Computed properties of CaY3Pt4Cd2 (C2)

CaY3Pt4Cd2 was built from Ca2Pt2Cd (Immm) by replacing 75% of the Ca by Y in an ordered pattern.

Our DFT code relaxed the cell in r2SCAN, with our DFT code's soft PAW datasets, plane waves to 500 eV, Gaussian smearing of 0.1 eV. A copy was also relaxed with the hybrid HSE06 (our DFT code), PBEsol (our DFT code) and the machine-learned potential PET-OMAD-S.

Computing times, on virtual CPUs of a shared Intel Xeon server
Method | k-points | One run
r2SCAN (our DFT code) | 6×6×5 | 4.7 min on 1 CPU
PBEsol (our DFT code) | 6×6×5 | 2.8 min on 1 CPU
mTASK (VASP) | 6×6×5 | not given
r2SCAN+SOC (our DFT code) | 6×6×5 | 4.4 min on 4 CPUs
HSE06 (our DFT code) | 6×6×5 | 2.9 min on 8 CPUs
PET-OMAD-S | n/a | under 1 s on 1 CPU
One run is the wall time to compute the 10-atom cell from scratch, at fixed geometry with those k-points, plus any analysis of its bands, orbitals and charges, which differs between methods.

HSE06 tends to make a metal's bands too wide and its moments too large, so a GGA is often nearer to measurement. The density of states is a broadened average over interpolated bands, and can be 20% or more from the value at the Fermi level itself.

Property | r2SCAN | HSE06 | PBEsol | PET-OMAD-S
Formation energy (eV/atom) | −1.027 | −1.058 | −0.925 | −0.921
Volume per atom (Å³) | 21.84 | 21.94 | 21.26 | 21.23
Bulk modulus (GPa) | n/a | n/a | 106 | 101
Density of states within 0.4 eV of E_F (states/eV per atom) | 0.53 | 0.44 | 0.55 | n/a
Shear modulus (GPa) | n/a | n/a | 36 | 34
Debye temperature from elasticity (K) | n/a | n/a | 226 | 219

It has no band gap in r2SCAN. It has none in HSE06 either.

At 0 K, r2SCAN finds no imaginary vibration at the zone centre.

The crystal is monoclinic (C2). Its primitive cell in extended XYZ format, in Å:
10
Lattice="-2.2551 2.944 4.1137 2.2551 -2.944 4.1137 4.5076 5.8861 0" pbc="T T T"
Y 0 0 2.471
Y 2.254 2.943 6.541
Y 2.254 2.943 1.64
Ca 0 0 5.799
Cd -0.024 2.905 4.144
Cd 4.531 2.981 4.144
Pt 2.293 -1.309 4.146
Pt 2.217 4.529 4.053
Pt 2.291 1.357 4.053
Pt 2.215 7.195 4.146